Trigonal KHgInBr6 from first principles

KHgInBr6 was derived from CsHgInCl6 (P312) by replacing Cl by Br, then replacing Cs by K.

Structure relaxed by r2SCAN in our DFT code. Also run on that structure: the hybrid HSE06 (VASP). Relaxed separately: PBEsol (our DFT code).

Computing times, on virtual CPUs of a shared AMD EPYC server
Method | k-points | One run
r2SCAN (our DFT code) | 4×4×3 | 36 s on 1 CPU
PBEsol (our DFT code) | 4×4×3 | 26 s on 1 CPU
TASK (VASP) | 4×4×3 | not given
DD-PBE0 (VASP) | 2×2×2 | not given
HSE06 (VASP) | 2×2×2 | not given
One run is the wall time to compute the 9-atom cell from scratch, at fixed geometry with those k-points, plus any analysis of its bands, orbitals and charges, which differs between methods. One run of DD-PBE0 (VASP) leaves out the run for its permittivity.

Spin-orbit coupling is left out of the properties listed below, though the crystal holds Hg. The formation energy's elemental references include the Br2 molecule.

data_KHgInBr6
_symmetry_space_group_name_H-M 'P312'
_symmetry_Int_Tables_number 149
_cell_length_a 7.123
_cell_length_b 7.123
_cell_length_c 7.181
_cell_angle_alpha 90
_cell_angle_beta 90
_cell_angle_gamma 120
loop_
_atom_site_label
_atom_site_fract_x
_atom_site_fract_y
_atom_site_fract_z
Br1 0.6399 0.0135 0.2799
In1 0.6667 0.3333 0.5
K1 0 0 0
Hg1 0.3333 0.6667 0.5

Property | r2SCAN | HSE06 | PBEsol
Band gap (eV) | 2.61 | 3.26 | 2.11
Formation energy (eV/atom) | −1.195 | n/a | −1.048
Volume per atom (Å³) | 35.06 | n/a | 34.41
Mean static permittivity | 8.9 | n/a | 9.4
Bulk modulus (GPa) | n/a | n/a | 13
Harmonic-mean electron mass (m_e) | 0.468 | n/a | 0.392

In r2SCAN the gap is nearly direct; the valence edge is mainly Br p. TASK in the program VASP disagrees on the harmonic-mean electron mass, giving 1.049 m_e. The hybrid DD-PBE0 in the program VASP disagrees on the band gap, giving 4.30 eV.

At 0 K, r2SCAN finds no imaginary vibration at the zone centre, though the machine-learned potential PET-OMat-S+D3(BJ) finds a vibration that is very soft or unstable.